Computed properties of Hf4Fe2PdPtSb4 (I-4)

This crystal was modelled from Hf2FePtSb2 (I-42d) by replacing 50% of the Pt by Pd in an ordered pattern.

Our DFT code relaxed the cell in HSE06, with our DFT code's soft PAW datasets, plane waves to 420 eV, Gaussian smearing of 0.02 eV, and energies, forces and stresses corrected to twice the k-points along each axis by r2SCAN's change. A copy was also relaxed with r2SCAN (our DFT code), PBEsol+U (VASP; U = 5.3 eV on Fe d) and the machine-learned potential PET-OMat-S.

Computing times, on virtual CPUs of a shared AMD EPYC server
Method | k-points | One run
HSE06 (our DFT code) | 3×3×3 | 89 s on 2 CPUs
r2SCAN (our DFT code) | 6×6×6 | 3.3 min on 1 CPU
PBEsol+U (VASP) | 6×6×6 | not given
r2SCAN+rVV10 (our DFT code) | 6×6×6 | 65 s on 2 CPUs
DD-r2SCANH+SOC (our DFT code) | 3×3×3 | 3.5 min on 8 CPUs
PET-OMat-S | n/a | under 1 s on 1 CPU
One run is the wall time to compute the 12-atom cell from scratch, at fixed geometry with those k-points, plus any analysis of its bands, orbitals and charges, which differs between methods. One run of DD-r2SCANH+SOC (our DFT code) leaves out the run for its permittivity. Semilocal runs correct the energies, forces and stresses of HSE06 (our DFT code) for a coarse k-mesh, and a single run's time leaves them out.

The properties listed below are for a state with no moment on Fe. Spin-orbit coupling is left out of the properties listed below, though the crystal holds Pt and Sb. The HSE06 k-mesh is coarse, which can put its gap about 0.05 eV off.

Property | HSE06 | r2SCAN | PBEsol+U | PET-OMat-S
Band gap (eV) | 1.41 | 1.09 | 0.95 | n/a
Formation energy (eV/atom) | −0.628 | −0.686 | n/a | −0.674
Volume per atom (Å³) | 19.59 | 19.79 | 19.18 | 20.06
Bulk modulus (GPa) | 153 | 148 | n/a | 136
Harmonic-mean electron mass (m_e) | n/a | 1.449 | 1.118 | n/a
Harmonic-mean hole mass (m_e) | n/a | n/a | 1.14 | n/a
Shear modulus (GPa) | 78 | 74 | n/a | 68

In HSE06 the gap is indirect.

At 0 K, PBEsol in our DFT code finds no imaginary vibration at the zone centre.

data_Hf4Fe2PdPtSb4
_symmetry_space_group_name_H-M 'I-4'
_symmetry_Int_Tables_number 82
_cell_length_a 6.194
_cell_length_b 6.194
_cell_length_c 12.254
_cell_angle_alpha 90
_cell_angle_beta 90
_cell_angle_gamma 90
loop_
_atom_site_label
_atom_site_fract_x
_atom_site_fract_y
_atom_site_fract_z
Fe1 0 0.5 0.25
Fe2 0 0 0
Sb1 0.2345 0.2485 0.1258
Hf1 0.2496 0.2638 0.3752
Pd1 0.5 0 0.25
Pt1 0 0 0.5